Relaxed structures: LuH2

In LuH2, every H atom was replaced by N, Br or I. Each began in the structure of LuH2, and the atoms and the lattice relaxed within its symmetry.

LuN2 (Fm-3m), unstable to distortion according to a learned potential, relaxed in PBEsol (VASP):
{"group": "Fm-3m", "cell": {"a": 5.304}, "sites": [["Lu", "4a", 0, 0, 0], ["N", "8c", 0.25, 0.25, 0.25]]}

LuN2 (Fm-3m), unstable to distortion according to a learned potential, relaxed in PBE (SIESTA):
{"group": "Fm-3m", "cell": {"a": 5.392}, "sites": [["Lu", "4a", 0, 0, 0], ["N", "8c", 0.25, 0.25, 0.25]]}

LuBr2 (Fm-3m), relaxed in PBEsol (VASP):
{"group": "Fm-3m", "cell": {"a": 6.788}, "sites": [["Br", "8c", 0.25, 0.25, 0.25], ["Lu", "4a", 0, 0, 0]]}

LuBr2 (Fm-3m), relaxed in PBE (SIESTA):
{"group": "Fm-3m", "cell": {"a": 6.902}, "sites": [["Br", "8c", 0.25, 0.25, 0.25], ["Lu", "4a", 0, 0, 0]]}

LuI2 (Fm-3m), relaxed in PBEsol (VASP):
{"group": "Fm-3m", "cell": {"a": 7.329}, "sites": [["I", "8c", 0.25, 0.25, 0.25], ["Lu", "4a", 0, 0, 0]]}

LuI2 (Fm-3m), relaxed in r2SCAN (GPAW):
{"group": "Fm-3m", "cell": {"a": 7.441}, "sites": [["I", "8c", 0.25, 0.25, 0.25], ["Lu", "4a", 0, 0, 0]]}

LuI2 (Fm-3m), relaxed in PBE (SIESTA):
{"group": "Fm-3m", "cell": {"a": 7.456}, "sites": [["I", "8c", 0.25, 0.25, 0.25], ["Lu", "4a", 0, 0, 0]]}
